Relaxed structures: Sc3CoAg2

Biaxial strain was applied to Sc3CoAg2 in the (001) plane. Positive strain is tensile. Indices refer to the conventional cell of the ordered crystal (Cmmm). On the tetragonal axes of the simpler crystal in which Co and Ag aren't told apart, (001) is of the type {001}. The atoms and the rest of the lattice relaxed, so that the only stress is the imposed one.

Sc3CoAg2 (Cmmm), relaxed in PBEsol (VASP):
{"group": "Cmmm", "cell": {"a": 4.6, "b": 13.723, "c": 6.741}, "sites": [["Ag", "2b", 0, 0.5, 0], ["Ag", "2c", 0, 0.5, 0.5], ["Ag", "4j", 0, 0.1648, 0.5], ["Co", "4i", 0, 0.1667, 0], ["Sc", "4k", 0, 0, 0.2341], ["Sc", "8n", 0, 0.3261, 0.2258]]}

Sc3CoAg2 (Cmmm), relaxed in LDA (our DFT code):
{"group": "Cmmm", "cell": {"a": 4.545, "b": 13.547, "c": 6.643}, "sites": [["Ag", "2b", 0, 0.5, 0], ["Ag", "2c", 0, 0.5, 0.5], ["Ag", "4j", 0, 0.1645, 0.5], ["Co", "4i", 0, 0.1667, 0], ["Sc", "4k", 0, 0, 0.2344], ["Sc", "8n", 0, 0.3258, 0.226]]}

Sc3CoAg2 (Cmmm), relaxed in r2SCAN+rVV10 (our DFT code):
{"group": "Cmmm", "cell": {"a": 4.617, "b": 13.805, "c": 6.777}, "sites": [["Ag", "2b", 0, 0.5, 0], ["Ag", "2c", 0, 0.5, 0.5], ["Ag", "4j", 0, 0.1648, 0.5], ["Co", "4i", 0, 0.168, 0], ["Sc", "4k", 0, 0, 0.234], ["Sc", "8n", 0, 0.3266, 0.2262]]}

Sc3CoAg2 (Cmmm), relaxed in HSE06 (our DFT code):
{"group": "Cmmm", "cell": {"a": 4.624, "b": 13.872, "c": 6.89}, "sites": [["Ag", "2b", 0, 0.5, 0], ["Ag", "2c", 0, 0.5, 0.5], ["Ag", "4j", 0, 0.1655, 0.5], ["Co", "4i", 0, 0.1695, 0], ["Sc", "4k", 0, 0, 0.2325], ["Sc", "8n", 0, 0.3268, 0.2237]]}

Sc3CoAg2 (Cmmm), relaxed in HISS (our DFT code):
{"group": "Cmmm", "cell": {"a": 4.621, "b": 13.874, "c": 6.902}, "sites": [["Ag", "2b", 0, 0.5, 0], ["Ag", "2c", 0, 0.5, 0.5], ["Ag", "4j", 0, 0.1654, 0.5], ["Co", "4i", 0, 0.1699, 0], ["Sc", "4k", 0, 0, 0.2314], ["Sc", "8n", 0, 0.327, 0.2232]]}

Sc3CoAg2 (Cmmm), -1.2% biaxial strain in the (001) plane, relaxed in r2SCAN (our DFT code):
{"group": "Cmmm", "cell": {"a": 4.578, "b": 13.686, "c": 6.928}, "sites": [["Ag", "2b", 0, 0.5, 0], ["Ag", "2c", 0, 0.5, 0.5], ["Ag", "4j", 0, 0.1655, 0.5], ["Co", "4i", 0, 0.1676, 0], ["Sc", "4k", 0, 0, 0.2328], ["Sc", "8n", 0, 0.3265, 0.2237]]}

Sc3CoAg2 (Cmmm), -1.2% biaxial strain in the (001) plane, relaxed in PBEsol (VASP):
{"group": "Cmmm", "cell": {"a": 4.545, "b": 13.558, "c": 6.857}, "sites": [["Ag", "2b", 0, 0.5, 0], ["Ag", "2c", 0, 0.5, 0.5], ["Ag", "4j", 0, 0.1654, 0.5], ["Co", "4i", 0, 0.1661, 0], ["Sc", "4k", 0, 0, 0.2334], ["Sc", "8n", 0, 0.3262, 0.224]]}

Sc3CoAg2 (Cmmm), -1.2% biaxial strain in the (001) plane, relaxed in LDA (our DFT code):
{"group": "Cmmm", "cell": {"a": 4.49, "b": 13.383, "c": 6.762}, "sites": [["Ag", "2b", 0, 0.5, 0], ["Ag", "2c", 0, 0.5, 0.5], ["Ag", "4j", 0, 0.1651, 0.5], ["Co", "4i", 0, 0.1659, 0], ["Sc", "4k", 0, 0, 0.2337], ["Sc", "8n", 0, 0.3259, 0.2241]]}

Sc3CoAg2 (Cmmm), -1.2% biaxial strain in the (001) plane, relaxed in r2SCAN+rVV10 (our DFT code):
{"group": "Cmmm", "cell": {"a": 4.561, "b": 13.64, "c": 6.889}, "sites": [["Ag", "2b", 0, 0.5, 0], ["Ag", "2c", 0, 0.5, 0.5], ["Ag", "4j", 0, 0.1654, 0.5], ["Co", "4i", 0, 0.1674, 0], ["Sc", "4k", 0, 0, 0.2333], ["Sc", "8n", 0, 0.3266, 0.2245]]}

Sc3CoAg2 (Cmmm), -1.2% biaxial strain in the (001) plane, relaxed in HSE06 (our DFT code):
{"group": "Cmmm", "cell": {"a": 4.568, "b": 13.711, "c": 7.008}, "sites": [["Ag", "2b", 0, 0.5, 0], ["Ag", "2c", 0, 0.5, 0.5], ["Ag", "4j", 0, 0.1659, 0.5], ["Co", "4i", 0, 0.1689, 0], ["Sc", "4k", 0, 0, 0.2312], ["Sc", "8n", 0, 0.3269, 0.2215]]}

Sc3CoAg2 (Cmmm), -1.2% biaxial strain in the (001) plane, relaxed in HISS (our DFT code):
{"group": "Cmmm", "cell": {"a": 4.565, "b": 13.706, "c": 7.022}, "sites": [["Ag", "2b", 0, 0.5, 0], ["Ag", "2c", 0, 0.5, 0.5], ["Ag", "4j", 0, 0.1657, 0.5], ["Co", "4i", 0, 0.1695, 0], ["Sc", "4k", 0, 0, 0.23], ["Sc", "8n", 0, 0.327, 0.2209]]}

Sc3CoAg2 (Cmmm), +1.2% biaxial strain in the (001) plane, relaxed in r2SCAN (our DFT code):
{"group": "Cmmm", "cell": {"a": 4.689, "b": 14.019, "c": 6.716}, "sites": [["Ag", "2b", 0, 0.5, 0], ["Ag", "2c", 0, 0.5, 0.5], ["Ag", "4j", 0, 0.1644, 0.5], ["Co", "4i", 0, 0.1688, 0], ["Sc", "4k", 0, 0, 0.2342], ["Sc", "8n", 0, 0.3263, 0.2271]]}

Sc3CoAg2 (Cmmm), +1.2% biaxial strain in the (001) plane, relaxed in PBEsol (VASP):
{"group": "Cmmm", "cell": {"a": 4.655, "b": 13.887, "c": 6.645}, "sites": [["Ag", "2b", 0, 0.5, 0], ["Ag", "2c", 0, 0.5, 0.5], ["Ag", "4j", 0, 0.1643, 0.5], ["Co", "4i", 0, 0.1673, 0], ["Sc", "4k", 0, 0, 0.2346], ["Sc", "8n", 0, 0.326, 0.2273]]}

Sc3CoAg2 (Cmmm), +1.2% biaxial strain in the (001) plane, relaxed in LDA (our DFT code):
{"group": "Cmmm", "cell": {"a": 4.599, "b": 13.709, "c": 6.548}, "sites": [["Ag", "2b", 0, 0.5, 0], ["Ag", "2c", 0, 0.5, 0.5], ["Ag", "4j", 0, 0.1639, 0.5], ["Co", "4i", 0, 0.1673, 0], ["Sc", "4k", 0, 0, 0.2346], ["Sc", "8n", 0, 0.3257, 0.2274]]}

Sc3CoAg2 (Cmmm), +1.2% biaxial strain in the (001) plane, relaxed in r2SCAN+rVV10 (our DFT code):
{"group": "Cmmm", "cell": {"a": 4.672, "b": 13.971, "c": 6.681}, "sites": [["Ag", "2b", 0, 0.5, 0], ["Ag", "2c", 0, 0.5, 0.5], ["Ag", "4j", 0, 0.1644, 0.5], ["Co", "4i", 0, 0.1685, 0], ["Sc", "4k", 0, 0, 0.2345], ["Sc", "8n", 0, 0.3264, 0.2277]]}

Sc3CoAg2 (Cmmm), +1.2% biaxial strain in the (001) plane, relaxed in HSE06 (our DFT code):
{"group": "Cmmm", "cell": {"a": 4.679, "b": 14.044, "c": 6.789}, "sites": [["Ag", "2b", 0, 0.5, 0], ["Ag", "2c", 0, 0.5, 0.5], ["Ag", "4j", 0, 0.1651, 0.5], ["Co", "4i", 0, 0.1699, 0], ["Sc", "4k", 0, 0, 0.2334], ["Sc", "8n", 0, 0.3267, 0.2255]]}

Sc3CoAg2 (Cmmm), +1.2% biaxial strain in the (001) plane, relaxed in HISS (our DFT code):
{"group": "Cmmm", "cell": {"a": 4.676, "b": 14.039, "c": 6.795}, "sites": [["Ag", "2b", 0, 0.5, 0], ["Ag", "2c", 0, 0.5, 0.5], ["Ag", "4j", 0, 0.1651, 0.5], ["Co", "4i", 0, 0.1702, 0], ["Sc", "4k", 0, 0, 0.2327], ["Sc", "8n", 0, 0.3269, 0.2255]]}

Sc3CoAg2 (Cmmm), +2.4% biaxial strain in the (001) plane, relaxed in r2SCAN (our DFT code):
{"group": "Cmmm", "cell": {"a": 4.745, "b": 14.185, "c": 6.63}, "sites": [["Ag", "2b", 0, 0.5, 0], ["Ag", "2c", 0, 0.5, 0.5], ["Ag", "4j", 0, 0.164, 0.5], ["Co", "4i", 0, 0.1694, 0], ["Sc", "4k", 0, 0, 0.2347], ["Sc", "8n", 0, 0.3262, 0.2284]]}

Sc3CoAg2 (Cmmm), +2.4% biaxial strain in the (001) plane, relaxed in PBEsol (VASP):
{"group": "Cmmm", "cell": {"a": 4.71, "b": 14.052, "c": 6.556}, "sites": [["Ag", "2b", 0, 0.5, 0], ["Ag", "2c", 0, 0.5, 0.5], ["Ag", "4j", 0, 0.1638, 0.5], ["Co", "4i", 0, 0.1679, 0], ["Sc", "4k", 0, 0, 0.2349], ["Sc", "8n", 0, 0.3258, 0.2286]]}

Sc3CoAg2 (Cmmm), +2.4% biaxial strain in the (001) plane, relaxed in LDA (our DFT code):
{"group": "Cmmm", "cell": {"a": 4.653, "b": 13.871, "c": 6.461}, "sites": [["Ag", "2b", 0, 0.5, 0], ["Ag", "2c", 0, 0.5, 0.5], ["Ag", "4j", 0, 0.1634, 0.5], ["Co", "4i", 0, 0.168, 0], ["Sc", "4k", 0, 0, 0.2349], ["Sc", "8n", 0, 0.3256, 0.2286]]}

Sc3CoAg2 (Cmmm), +2.4% biaxial strain in the (001) plane, relaxed in r2SCAN+rVV10 (our DFT code):
{"group": "Cmmm", "cell": {"a": 4.728, "b": 14.137, "c": 6.595}, "sites": [["Ag", "2b", 0, 0.5, 0], ["Ag", "2c", 0, 0.5, 0.5], ["Ag", "4j", 0, 0.1639, 0.5], ["Co", "4i", 0, 0.169, 0], ["Sc", "4k", 0, 0, 0.235], ["Sc", "8n", 0, 0.3263, 0.229]]}

Sc3CoAg2 (Cmmm), +2.4% biaxial strain in the (001) plane, relaxed in HSE06 (our DFT code):
{"group": "Cmmm", "cell": {"a": 4.735, "b": 14.21, "c": 6.699}, "sites": [["Ag", "2b", 0, 0.5, 0], ["Ag", "2c", 0, 0.5, 0.5], ["Ag", "4j", 0, 0.1647, 0.5], ["Co", "4i", 0, 0.1705, 0], ["Sc", "4k", 0, 0, 0.2341], ["Sc", "8n", 0, 0.3264, 0.2271]]}

Sc3CoAg2 (Cmmm), +2.4% biaxial strain in the (001) plane, relaxed in HISS (our DFT code):
{"group": "Cmmm", "cell": {"a": 4.731, "b": 14.206, "c": 6.701}, "sites": [["Ag", "2b", 0, 0.5, 0], ["Ag", "2c", 0, 0.5, 0.5], ["Ag", "4j", 0, 0.1647, 0.5], ["Co", "4i", 0, 0.1704, 0], ["Sc", "4k", 0, 0, 0.2338], ["Sc", "8n", 0, 0.3267, 0.2275]]}

Sc3CoAg2 (Cmmm), +2.4% biaxial strain in the (001) plane, other dimensions held, relaxed in r2SCAN (our DFT code):
{"group": "Cmmm", "cell": {"a": 4.745, "b": 14.185, "c": 6.814}, "sites": [["Ag", "2b", 0, 0.5, 0], ["Ag", "2c", 0, 0.5, 0.5], ["Ag", "4j", 0, 0.1646, 0.5], ["Co", "4i", 0, 0.1698, 0], ["Sc", "4k", 0, 0, 0.2336], ["Sc", "8n", 0, 0.3262, 0.2259]]}

Sc3CoAg2 (Cmmm), +2.4% biaxial strain in the (001) plane, other dimensions held, relaxed in PBEsol (VASP):
{"group": "Cmmm", "cell": {"a": 4.71, "b": 14.052, "c": 6.742}, "sites": [["Ag", "2b", 0, 0.5, 0], ["Ag", "2c", 0, 0.5, 0.5], ["Ag", "4j", 0, 0.1644, 0.5], ["Co", "4i", 0, 0.1683, 0], ["Sc", "4k", 0, 0, 0.234], ["Sc", "8n", 0, 0.3258, 0.2262]]}

Sc3CoAg2 (Cmmm), +2.4% biaxial strain in the (001) plane, other dimensions held, relaxed in LDA (our DFT code):
{"group": "Cmmm", "cell": {"a": 4.653, "b": 13.871, "c": 6.644}, "sites": [["Ag", "2b", 0, 0.5, 0], ["Ag", "2c", 0, 0.5, 0.5], ["Ag", "4j", 0, 0.1641, 0.5], ["Co", "4i", 0, 0.1684, 0], ["Sc", "4k", 0, 0, 0.2342], ["Sc", "8n", 0, 0.3256, 0.2264]]}

Sc3CoAg2 (Cmmm), +2.4% biaxial strain in the (001) plane, other dimensions held, relaxed in r2SCAN+rVV10 (our DFT code):
{"group": "Cmmm", "cell": {"a": 4.728, "b": 14.137, "c": 6.777}, "sites": [["Ag", "2b", 0, 0.5, 0], ["Ag", "2c", 0, 0.5, 0.5], ["Ag", "4j", 0, 0.1645, 0.5], ["Co", "4i", 0, 0.1694, 0], ["Sc", "4k", 0, 0, 0.234], ["Sc", "8n", 0, 0.3263, 0.2266]]}

Sc3CoAg2 (Cmmm), +2.4% biaxial strain in the (001) plane, other dimensions held, relaxed in HSE06 (our DFT code):
{"group": "Cmmm", "cell": {"a": 4.735, "b": 14.21, "c": 6.892}, "sites": [["Ag", "2b", 0, 0.5, 0], ["Ag", "2c", 0, 0.5, 0.5], ["Ag", "4j", 0, 0.1653, 0.5], ["Co", "4i", 0, 0.1708, 0], ["Sc", "4k", 0, 0, 0.2325], ["Sc", "8n", 0, 0.3265, 0.224]]}

Sc3CoAg2 (Cmmm), +2.4% biaxial strain in the (001) plane, other dimensions held, relaxed in HISS (our DFT code):
{"group": "Cmmm", "cell": {"a": 4.731, "b": 14.206, "c": 6.904}, "sites": [["Ag", "2b", 0, 0.5, 0], ["Ag", "2c", 0, 0.5, 0.5], ["Ag", "4j", 0, 0.1652, 0.5], ["Co", "4i", 0, 0.1708, 0], ["Sc", "4k", 0, 0, 0.2317], ["Sc", "8n", 0, 0.3267, 0.2239]]}
